Cubic TaW2Re from first principles

This crystal was modelled from TaW2Mo (F-43m; itself made from W by substitution) by replacing Mo by Re.

How was it computed?
GPAW relaxed the cell in PBEsol, with GPAW's PBE PAW data sets, plane waves to 500 eV, Gaussian smearing of 0.1 eV. A copy was also relaxed with PBE+SOC (VASP).

Computing times, on virtual CPUs of a shared server
Method | k-points | One run
PBEsol (GPAW) | 10×10×10 | 61 s on 2 CPUs
PBE+SOC (VASP) | 10×10×10 | not given
r2SCAN (VASP) | 10×10×10 | not given
One run is the wall time to compute the 4-atom cell from scratch, at fixed geometry with those k-points, plus any analysis of its bands, orbitals and charges, which differs between methods.

The plasma energy is the unscreened one, from the bands' slopes on the Fermi surface, which was sampled on a fine grid of its own, and not on the k-mesh. It is not the plasmon's energy, which is shifted by transitions between bands. Among metals that have been measured, Drude fits to optical data mostly come within 10% of such values for simple and noble metals. They are up to about 40% lower for transition metals and their compounds, and lower still for strongly correlated ones. Spin-orbit coupling can matter with Re, Ta and W: in tests on metals with 5d elements, it lowered the plasma energy by 5% typically and 17% at most. The product ρλ of resistivity and mean free path follows from the Fermi surface alone, which was sampled on a fine grid of its own, and not on the k-mesh. It assumes one mean free path λ for all electrons, and gives neither ρ nor λ by itself. The smaller it is, the less resistivity a thin film's or wire's surfaces add. As a guide to real films it is rough: among metals that have been measured, fits to resistivity against thickness match it for some, and are larger for most, at times tenfold. Spin-orbit coupling can matter with Re, Ta and W: in tests on W and Pt, it raised ρλ by 10 to 25%.

Where are the atoms?
{"space_group": "F-43m (No. 216)", "abc_angstrom": [6.323, 6.323, 6.323], "angles": [90, 90, 90], "sites": [["Re", "4a", 0, 0, 0], ["Ta", "4c", 0.25, 0.25, 0.25], ["W", "4b", 0, 0, 0.5], ["W", "4d", 0.25, 0.25, 0.75]]}

What does the calculation predict?
Method | Formation energy (eV/atom) | Volume per atom (Å³) | Drude plasma energy (mean over directions), in eV | Resistivity times mean free path, ρλ (mean over directions), in 10⁻¹⁶ Ω m²
PBEsol | −0.135 | 15.80 | 5.28 | 10.42
PBE+SOC | −0.134 | 16.18 | n/a | n/a

It has no band gap in PBEsol, and the states at the Fermi level are mainly W d and Re d.

What is known of its stability?
At 0 K, the machine-learned potential PET-OMat-S finds no imaginary vibration in a supercell of 32 atoms.